Relaxed structures: Ca3PdIn3Ge2

In Ca3PdIn3Ge2, one Ge atom in 6 was replaced by Al, Si or As. All runs used one cell of 27 atoms, in which the atoms and the lattice relaxed.

Ca3PdIn3Ge2 (P31m), relaxed in HSE06:
{"group": "P31m", "cell": {"a": 7.377, "c": 4.419}, "sites": [["Ca", "3c", 0, 0.5819, 0], ["Ge", "2b", "1/3", "2/3", 0.4999], ["In", "3c", 0, 0.2449, 0.5001], ["Pd", "1a", 0, 0, 0]]}

Ca3PdIn3Ge2 (P31m), relaxed in HSEsol:
{"group": "P31m", "cell": {"a": 7.287, "c": 4.37}, "sites": [["Ca", "3c", 0, 0.4183, 0], ["Ge", "2b", "1/3", "2/3", 0.5001], ["In", "3c", 0, 0.7552, 0.4999], ["Pd", "1a", 0, 0, 0]]}

Al substituting for Ge in Ca3PdIn3Ge2 (P31m), 1 in 6, relaxed in r2SCAN:
{"group": "R3", "cell": {"a": 12.741, "c": 13.341}, "sites": [["Al", "3a", 0, 0, 0.166], ["Ca", "9b", 0.0552, 0.8611, 0.6672], ["Ca", "9b", 0.0559, 0.8584, 0.3366], ["Ca", "9b", 0.0563, 0.858, 0.9962], ["Ge", "3a", 0, 0, 0.4994], ["Ge", "3a", 0, 0, 0.8345], ["Ge", "9b", 0.0001, 0.6668, 0.8333], ["In", "9b", 0.1598, 0.4151, 0.4998], ["In", "9b", 0.1629, 0.4145, 0.1674], ["In", "9b", 0.1656, 0.4195, 0.8329], ["Pd", "9b", 0, 0.3342, 0]]}

Al substituting for Ge in Ca3PdIn3Ge2 (P31m), 1 in 6, relaxed in PBEsol:
{"group": "R3", "cell": {"a": 12.65, "c": 13.183}, "sites": [["Al", "3a", 0, 0, 0.1661], ["Ca", "9b", 0.0553, 0.8612, 0.6671], ["Ca", "9b", 0.0559, 0.8582, 0.3362], ["Ca", "9b", 0.0562, 0.8578, 0.9967], ["Ge", "3a", 0, 0, 0.4988], ["Ge", "3a", 0, 0, 0.8351], ["Ge", "9b", 0.0002, 0.667, 0.8333], ["In", "9b", 0.1605, 0.4153, 0.4999], ["In", "9b", 0.1631, 0.4146, 0.1672], ["In", "9b", 0.165, 0.4188, 0.833], ["Pd", "9b", 0.0001, 0.3341, 0]]}

Al substituting for Ge in Ca3PdIn3Ge2 (P31m), 1 in 6, relaxed in HSE06:
{"group": "R3", "cell": {"a": 12.765, "c": 13.388}, "sites": [["Al", "3a", 0, 0, 0.166], ["Ca", "9b", 0.0548, 0.8609, 0.6672], ["Ca", "9b", 0.0554, 0.8583, 0.3365], ["Ca", "9b", 0.0558, 0.8579, 0.9964], ["Ge", "3a", 0, 0, 0.4993], ["Ge", "3a", 0, 0, 0.8347], ["Ge", "9b", 0, 0.6666, 0.1666], ["In", "9b", 0.1598, 0.4152, 0.4996], ["In", "9b", 0.163, 0.4147, 0.1674], ["In", "9b", 0.1653, 0.4191, 0.8331], ["Pd", "9b", 0.0002, 0.3343, 0.9999]]}

Al substituting for Ge in Ca3PdIn3Ge2 (P31m), 1 in 6, relaxed in HSEsol:
{"group": "R3", "cell": {"a": 12.615, "c": 13.234}, "sites": [["Al", "3a", 0, 0, 0.1661], ["Ca", "9b", 0.0547, 0.8609, 0.6671], ["Ca", "9b", 0.0553, 0.858, 0.3363], ["Ca", "9b", 0.0558, 0.8577, 0.9966], ["Ge", "3a", 0, 0, 0.4989], ["Ge", "3a", 0, 0, 0.8351], ["Ge", "9b", 0.0003, 0.6668, 0.5], ["In", "9b", 0.1599, 0.4153, 0.4998], ["In", "9b", 0.163, 0.4148, 0.1672], ["In", "9b", 0.1648, 0.4184, 0.833], ["Pd", "9b", 0.0002, 0.3343, 0.9999]]}

Si substituting for Ge in Ca3PdIn3Ge2 (P31m), 1 in 6, relaxed in r2SCAN:
{"group": "R3", "cell": {"a": 12.731, "c": 13.223}, "sites": [["Ca", "9b", 0.0547, 0.8609, 0.667], ["Ca", "9b", 0.055, 0.8608, 0.3328], ["Ca", "9b", 0.0552, 0.8606, 0.0002], ["Ge", "3a", 0, 0, 0.1665], ["Ge", "3a", 0, 0, 0.8336], ["Ge", "9b", 0.0004, 0.6667, 0.1666], ["In", "9b", 0.1626, 0.4147, 0.8332], ["In", "9b", 0.163, 0.4146, 0.5004], ["In", "9b", 0.1651, 0.4182, 0.1664], ["Pd", "9b", 0.0001, 0.3337, 0], ["Si", "3a", 0, 0, 0.4998]]}

Si substituting for Ge in Ca3PdIn3Ge2 (P31m), 1 in 6, relaxed in PBEsol:
{"group": "R3", "cell": {"a": 12.629, "c": 13.092}, "sites": [["Ca", "9b", 0.0547, 0.861, 0.6668], ["Ca", "9b", 0.055, 0.8609, 0.333], ["Ca", "9b", 0.0552, 0.8606, 0.0002], ["Ge", "3a", 0, 0, 0.1665], ["Ge", "3a", 0, 0, 0.8336], ["Ge", "9b", 0.0003, 0.6668, 0.1666], ["In", "9b", 0.1627, 0.4148, 0.8332], ["In", "9b", 0.1632, 0.4147, 0.5004], ["In", "9b", 0.1651, 0.4181, 0.1665], ["Pd", "9b", 0.0001, 0.3338, 0], ["Si", "3a", 0, 0, 0.4998]]}

Si substituting for Ge in Ca3PdIn3Ge2 (P31m), 1 in 6, relaxed in HSE06:
{"group": "R3", "cell": {"a": 12.756, "c": 13.252}, "sites": [["Ca", "9b", 0.0543, 0.8609, 0.3334], ["Ca", "9b", 0.0547, 0.8608, 0.9997], ["Ca", "9b", 0.0548, 0.8604, 0.6669], ["Ge", "3a", 0, 0, 0.5002], ["Ge", "3a", 0, 0, 0.8332], ["Ge", "9b", 0.0003, 0.6667, 0.8333], ["In", "9b", 0.1627, 0.4147, 0.4999], ["In", "9b", 0.1631, 0.4146, 0.1671], ["In", "9b", 0.1651, 0.4181, 0.8331], ["Pd", "9b", 0, 0.3337, 0.6667], ["Si", "3a", 0, 0, 0.1665]]}

Si substituting for Ge in Ca3PdIn3Ge2 (P31m), 1 in 6, relaxed in HSEsol:
{"group": "R3", "cell": {"a": 12.603, "c": 13.11}, "sites": [["Ca", "9b", 0.0542, 0.8607, 0.6668], ["Ca", "9b", 0.0546, 0.8606, 0.333], ["Ca", "9b", 0.0547, 0.8604, 0.0002], ["Ge", "3a", 0, 0, 0.1666], ["Ge", "3a", 0, 0, 0.8335], ["Ge", "9b", 0, 0.667, 0.5], ["In", "9b", 0.1627, 0.4147, 0.8333], ["In", "9b", 0.1631, 0.4146, 0.5004], ["In", "9b", 0.1649, 0.4179, 0.1664], ["Pd", "9b", 0, 0.3337, 0], ["Si", "3a", 0, 0, 0.4999]]}

As substituting for Ge in Ca3PdIn3Ge2 (P31m), 1 in 6, relaxed in r2SCAN:
{"group": "R3", "cell": {"a": 12.776, "c": 13.182}, "sites": [["As", "3a", 0, 0, 0.5002], ["Ca", "9b", 0.0549, 0.8609, 0.3358], ["Ca", "9b", 0.0551, 0.8614, 0.9994], ["Ca", "9b", 0.0551, 0.8608, 0.6649], ["Ge", "3a", 0, 0, 0.1681], ["Ge", "3a", 0, 0, 0.8317], ["Ge", "9b", 0.0001, 0.6673, 0.8333], ["In", "9b", 0.158, 0.4071, 0.1668], ["In", "9b", 0.1629, 0.4155, 0.4999], ["In", "9b", 0.1663, 0.4151, 0.8333], ["Pd", "9b", 0.0004, 0.3337, 0]]}

As substituting for Ge in Ca3PdIn3Ge2 (P31m), 1 in 6, relaxed in PBEsol:
{"group": "R3", "cell": {"a": 12.672, "c": 13.057}, "sites": [["As", "3a", 0, 0, 0.5002], ["Ca", "9b", 0.055, 0.8613, 0.9995], ["Ca", "9b", 0.055, 0.8609, 0.3355], ["Ca", "9b", 0.0552, 0.8609, 0.6651], ["Ge", "3a", 0, 0, 0.168], ["Ge", "3a", 0, 0, 0.8318], ["Ge", "9b", 0, 0.6674, 0.8333], ["In", "9b", 0.159, 0.4081, 0.1668], ["In", "9b", 0.163, 0.4154, 0.4999], ["In", "9b", 0.1659, 0.415, 0.8333], ["Pd", "9b", 0.0004, 0.3336, 0]]}

As substituting for Ge in Ca3PdIn3Ge2 (P31m), 1 in 6, relaxed in HSE06:
{"group": "R3", "cell": {"a": 12.803, "c": 13.2}, "sites": [["As", "3a", 0, 0, 0.5002], ["Ca", "9b", 0.0547, 0.8608, 0.3357], ["Ca", "9b", 0.0548, 0.8607, 0.6649], ["Ca", "9b", 0.0549, 0.8613, 0.9994], ["Ge", "3a", 0, 0, 0.1681], ["Ge", "3a", 0, 0, 0.8317], ["Ge", "9b", 0.0001, 0.6673, 0.8333], ["In", "9b", 0.1584, 0.4075, 0.1668], ["In", "9b", 0.163, 0.4155, 0.5], ["In", "9b", 0.1664, 0.4151, 0.8332], ["Pd", "9b", 0.0004, 0.3337, 0]]}

As substituting for Ge in Ca3PdIn3Ge2 (P31m), 1 in 6, relaxed in HSEsol:
{"group": "R3", "cell": {"a": 12.632, "c": 13.085}, "sites": [["As", "3a", 0, 0, 0.1668], ["Ca", "9b", 0.0545, 0.8607, 0.0021], ["Ca", "9b", 0.0546, 0.8606, 0.3317], ["Ca", "9b", 0.0546, 0.8611, 0.6662], ["Ge", "3a", 0, 0, 0.4986], ["Ge", "3a", 0, 0, 0.8346], ["Ge", "9b", 0.0007, 0.6667, 0.1667], ["In", "9b", 0.1585, 0.4078, 0.8334], ["In", "9b", 0.1627, 0.4153, 0.1667], ["In", "9b", 0.166, 0.4149, 0.4999], ["Pd", "9b", 0.0005, 0.3338, 0.6666]]}
